Tetragonal Sr2Ca2Bi2S from first principles

The starting structure is a calculated one from the Alexandria database (agm004542529).

r2SCAN: meta-GGA DFT (our DFT code), gave the structure
HSE06: hybrid DFT (VASP), at the r2SCAN geometry
PBEsol: plane-wave DFT (our DFT code), relaxed for itself
r2SCAN+SOC: meta-GGA DFT (our DFT code), at the r2SCAN geometry

Computing times, on virtual CPUs of a shared AMD EPYC server
Method | k-points | One run
r2SCAN (our DFT code) | 5×5×5 | 38 s on 1 CPU
r2SCAN (VASP) | 5×5×5 | not given
PBEsol (our DFT code) | 5×5×5 | 24 s on 1 CPU
r2SCAN+SOC (our DFT code) | 5×5×5 | 68 s on 1 CPU
HSE12 (our DFT code) | 3×3×3 | 58 s on 1 CPU
HSE06 (VASP) | 3×3×3 | not given
One run is the wall time to compute the 7-atom cell from scratch, at fixed geometry with those k-points, plus any analysis of its bands, orbitals and charges, which differs between methods. Semilocal runs correct the energies, forces and stresses of HSE12 (our DFT code) and HSE06 (VASP) for a coarse k-mesh, and a single run's time leaves them out.

The formation energy's elemental references include the S8 molecule. The HSE06 k-mesh is coarse, which can put its gap about 0.1 eV off.

Band gap (eV): r2SCAN gives 1.12, HSE06 gives 1.20, PBEsol gives 0.67, r2SCAN+SOC gives 0.67
Formation energy (eV/atom): r2SCAN gives −1.500, PBEsol gives −1.307
Volume per atom (Å³): r2SCAN gives 34.00, PBEsol gives 32.90
Bulk modulus (GPa): PBEsol gives 38
Harmonic-mean electron mass (m_e): r2SCAN gives 0.267, HSE06 gives 0.098, r2SCAN+SOC gives 0.253
Harmonic-mean hole mass (m_e): r2SCAN gives 0.28, HSE06 gives 0.24, PBEsol gives 0.18, r2SCAN+SOC gives 0.17
Shear modulus (GPa): PBEsol gives 25
Debye temperature from elasticity (K): PBEsol gives 229

In r2SCAN the gap is indirect; the valence edge is mainly Bi p.

At 0 K, PBEsol finds no imaginary vibration at the zone centre.

The crystal is tetragonal (I4/mmm). Its primitive cell in POSCAR format:
Sr2Ca2Bi2S
1.0
0 -5.2264 0
-5.2264 0 0
2.6132 -2.6132 -8.714
S Ca Sr Bi
1 2 2 2
Direct
0 0 0
0.5 0 0
0 0.5 0
0.1737 0.8263 0.6526
0.8263 0.1737 0.3474
0.3683 0.6317 0.2633
0.6317 0.3683 0.7367